Hf12CoAgBi4 (P-62m)

Hf12CoAgBi4 was built from Hf6CoBi2 (P-62m) by replacing 50% of the Co by Ag in an ordered pattern.

Method
VASP relaxed the cell in PBE, with PBE PAW potentials (Co, Ag, Hf_pv, Bi_d), a 450 eV cutoff, Gaussian smearing of 0.1 eV. A copy was also relaxed with the machine-learned potential MACE-MPA-0.

Computing times, on virtual CPUs of a shared server
Method | k-points | One run
PBE (VASP) | 4×4×4 | 2.4 min on 6 CPUs
MS2 (VASP) | 4×4×4 | 11 min on 12 CPUs
MACE-MPA-0 | n/a | under 1 s on 1 CPU
One run is the wall time to compute the 18-atom cell from scratch, at fixed geometry with those k-points, plus any analysis of its bands, orbitals and charges, which differs between methods.

The density of states is a broadened average over interpolated bands, and can be 20% or more from the value at the Fermi level itself. The properties listed below are for a state with no moment on Co.

Structure
data_Hf12CoAgBi4
_symmetry_space_group_name_H-M 'P-62m'
_symmetry_Int_Tables_number 189
_cell_length_a 7.846
_cell_length_b 7.846
_cell_length_c 7.459
_cell_angle_alpha 90
_cell_angle_beta 90
_cell_angle_gamma 120
loop_
_atom_site_label
_atom_site_fract_x
_atom_site_fract_y
_atom_site_fract_z
Ag1 0 0 0
Co1 0 0 0.5
Hf1 0 0.3896 0
Hf2 0 0.3945 0.5
Hf3 0 0.7598 0.2759
Bi1 0.3333 0.6667 0.2444

Properties
Property | PBE | MACE-MPA-0
Formation energy (eV/atom) | −0.188 | −0.166
Volume per atom (Å³) | 22.09 | 21.87
Bulk modulus (GPa) | n/a | 112
Density of states within 0.4 eV of E_F (states/eV per atom) | 0.60 | n/a

It has no band gap in PBE, and the states at the Fermi level are mainly Hf d.

Stability
At 0 K, MACE-MPA-0 finds no imaginary vibration at the zone centre. Its PBE energy of mixing from Hf6CoBi2 and Hf6AgBi2 in the P-62m structure is −29 meV/atom.